Computed properties of Co3CS (P3m1)

Co3CS was derived from Zn3CSe (P3m1; itself made from Mg3As2 by substitution) by replacing Se by S, then replacing Zn by Co.

Method
The geometry is from rev-vdW-DF2 (VASP, 520 eV cutoff) under symmetry constraints.

Computing times, on virtual CPUs of a shared server
Method | k-points | One run
rev-vdW-DF2 (VASP) | 13×13×6 | 3.5 min on 1 CPU
One run is the wall time to compute the 5-atom cell from scratch, at fixed geometry with those k-points, plus any analysis of its bands, orbitals and charges, which differs between methods.

A machine-learned potential finds that this structure, once disturbed, distorts and gains at least 120 meV per atom. The density of states is a broadened average over interpolated bands, and can be 20% or more from the value at the Fermi level itself. The properties listed below are for a state with no moment on Co. The formation energy's elemental references include diamond-cubic C and the S8 molecule.

Structure
The crystal is trigonal (P3m1). Its primitive cell in POSCAR format:
Co3CS
1.0
3.315 0 0
-1.6575 2.8709 0
0 0 5.3248
C Co S
1 3 1
Direct
0.6667 0.3333 0.2595
0 0 0.3148
0.6667 0.3333 0.6157
0.3333 0.6667 0.0198
0 0 0.7902

Properties
Method | Formation energy (eV/atom) | Volume per atom (Å³) | Density of states at E_F (states/eV per atom)
rev-vdW-DF2 | 0.059 | 10.14 | 0.92

It has no band gap in rev-vdW-DF2, and the states at the Fermi level are mainly Co d.

Stability
In rev-vdW-DF2 it is unstable against its elements.